Relaxed structures: Rb2ZrCl2I4

In Rb2ZrCl2I4, every Zr atom was replaced by Ti, Sn or Hf. Each began in the structure of Rb2ZrCl2I4, and the atoms and the lattice relaxed within its symmetry.

Rb2ZrCl2I4 (C2/m), relaxed in MS1 (VASP):
{"group": "C2/m", "cell": {"a": 13.278, "b": 8.329, "c": 6.755, "beta": 99.64}, "sites": [["Cl", "4i", 0.146, 0, 0.2748], ["I", "8j", 0.098, 0.2479, 0.7985], ["Rb", "4i", 0.1634, 0.5, 0.2873], ["Zr", "2a", 0, 0, 0]]}

Rb2ZrCl2I4 (C2/m), relaxed in r2SCAN+SOC (our DFT code):
{"group": "C2/m", "cell": {"a": 13.07, "b": 8.211, "c": 6.592, "beta": 99.14}, "sites": [["Cl", "4i", 0.1465, 0, 0.2815], ["I", "8j", 0.1009, 0.2503, 0.7947], ["Rb", "4i", 0.1606, 0.5, 0.293], ["Zr", "2a", 0, 0, 0]]}

Rb2TiCl2I4 (C2/m), relaxed in PBEsol (our DFT code):
{"group": "C2/m", "cell": {"a": 12.616, "b": 7.872, "c": 6.374, "beta": 98.53}, "sites": [["Cl", "4i", 0.1417, 0, 0.2716], ["I", "8j", 0.1005, 0.2481, 0.7951], ["Rb", "4i", 0.1585, 0.5, 0.2938], ["Ti", "2a", 0, 0, 0]]}

Rb2TiCl2I4 (C2/m), relaxed in HSE06 (our DFT code):
{"group": "C2/m", "cell": {"a": 13.027, "b": 8.098, "c": 6.668, "beta": 96.43}, "sites": [["Cl", "4i", 0.1356, 0, 0.2491], ["I", "8j", 0.0974, 0.2437, 0.7963], ["Rb", "4i", 0.1592, 0.5, 0.2724], ["Ti", "2a", 0, 0, 0]]}

Rb2SnCl2I4 (C2/m), relaxed in PBEsol (our DFT code):
{"group": "C2/m", "cell": {"a": 13.15, "b": 8.023, "c": 8.114, "beta": 127.86}, "sites": [["Cl", "4i", 0.2359, 0, 0.287], ["I", "8j", 0.0313, 0.2502, 0.7853], ["Rb", "4i", 0.2486, 0, 0.7085], ["Sn", "2a", 0, 0, 0]]}

Rb2SnCl2I4 (C2/m), relaxed in HSE06 (our DFT code):
{"group": "C2/m", "cell": {"a": 13.564, "b": 8.238, "c": 8.303, "beta": 127.22}, "sites": [["Cl", "4i", 0.2255, 0, 0.1701], ["I", "8j", 0.0309, 0.244, 0.2704], ["Rb", "4i", 0.2484, 0, 0.7853], ["Sn", "2a", 0, 0, 0]]}

Rb2HfCl2I4 (C2/m), relaxed in r2SCAN (our DFT code):
{"group": "C2/m", "cell": {"a": 13.04, "b": 8.188, "c": 6.591, "beta": 98.98}, "sites": [["Cl", "4i", 0.1454, 0, 0.2782], ["Hf", "2a", 0, 0, 0], ["I", "8j", 0.1003, 0.2492, 0.796], ["Rb", "4i", 0.1606, 0.5, 0.2926]]}

Rb2HfCl2I4 (C2/m), relaxed in PBEsol (our DFT code):
{"group": "C2/m", "cell": {"a": 12.812, "b": 8.042, "c": 6.489, "beta": 99.24}, "sites": [["Cl", "4i", 0.1478, 0, 0.2817], ["Hf", "2a", 0, 0, 0], ["I", "8j", 0.1009, 0.2512, 0.7942], ["Rb", "4i", 0.16, 0.5, 0.2888]]}

Rb2HfCl2I4 (C2/m), relaxed in MS1 (VASP):
{"group": "C2/m", "cell": {"a": 13.232, "b": 8.298, "c": 6.751, "beta": 99.4}, "sites": [["Cl", "4i", 0.1443, 0, 0.2702], ["Hf", "2a", 0, 0, 0], ["I", "8j", 0.0974, 0.2465, 0.7997], ["Rb", "4i", 0.1632, 0.5, 0.2863]]}

Rb2HfCl2I4 (C2/m), relaxed in r2SCAN+SOC (our DFT code):
{"group": "C2/m", "cell": {"a": 13.04, "b": 8.185, "c": 6.594, "beta": 99.07}, "sites": [["Cl", "4i", 0.1455, 0, 0.2784], ["Hf", "2a", 0, 0, 0], ["I", "8j", 0.1003, 0.2492, 0.7962], ["Rb", "4i", 0.1607, 0.5, 0.2929]]}
